Relaxed structures: SrCuAs

In SrCuAs, a fraction x of the As atoms was replaced by Sb. Every composition used one cell of 12 atoms with 4 of these sites, and the atoms and the lattice relaxed.

SrCuAs (P4/nmm), relaxed in r2SCAN (VASP):
{"group": "P4/nmm", "origin": 2, "cell": {"a": 4.348, "c": 6.968}, "sites": [["As", "2c", 0.25, 0.25, 0.2057], ["Cu", "2a", 0.25, 0.75, 0], ["Sr", "2c", 0.25, 0.25, 0.687]]}

Sr4Cu4SbAs3 (I4mm), relaxed in PBEsol (VASP):
{"group": "I4mm", "cell": {"a": 6.159, "c": 14.021}, "sites": [["As", "2a", 0, 0, 0.6379], ["As", "4b", 0, 0.5, 0.3515], ["Cu", "8c", 0.2247, 0.2247, 0.7518], ["Sb", "2a", 0, 0, 0.1554], ["Sr", "2a", 0, 0, 0.3985], ["Sr", "2a", 0, 0, 0.9137], ["Sr", "4b", 0, 0.5, 0.0921]]}

Sr2Cu2SbAs (Imma), relaxed in PBEsol (VASP):
{"group": "Imma", "cell": {"a": 6.265, "b": 6.266, "c": 14.103}, "sites": [["As", "4e", 0, 0.25, 0.3575], ["Cu", "8g", 0.25, 0.0383, 0.25], ["Sb", "4e", 0, 0.25, 0.8473], ["Sr", "4e", 0, 0.25, 0.0892], ["Sr", "4e", 0, 0.25, 0.5989]]}

Sr4Cu4Sb3As (I4mm), relaxed in PBEsol (VASP):
{"group": "I4mm", "cell": {"a": 6.358, "c": 14.207}, "sites": [["As", "2a", 0, 0, 0.8656], ["Cu", "8c", 0.2152, 0.2152, 0.7517], ["Sb", "2a", 0, 0, 0.3431], ["Sb", "4b", 0, 0.5, 0.147], ["Sr", "2a", 0, 0, 0.1034], ["Sr", "2a", 0, 0, 0.5821], ["Sr", "4b", 0, 0.5, 0.4026]]}

SrCuSb (P4/nmm), relaxed in r2SCAN (VASP):
{"group": "P4/nmm", "origin": 2, "cell": {"a": 4.633, "c": 7.175}, "sites": [["Cu", "2a", 0.25, 0.75, 0], ["Sb", "2c", 0.25, 0.25, 0.2084], ["Sr", "2c", 0.25, 0.25, 0.6957]]}
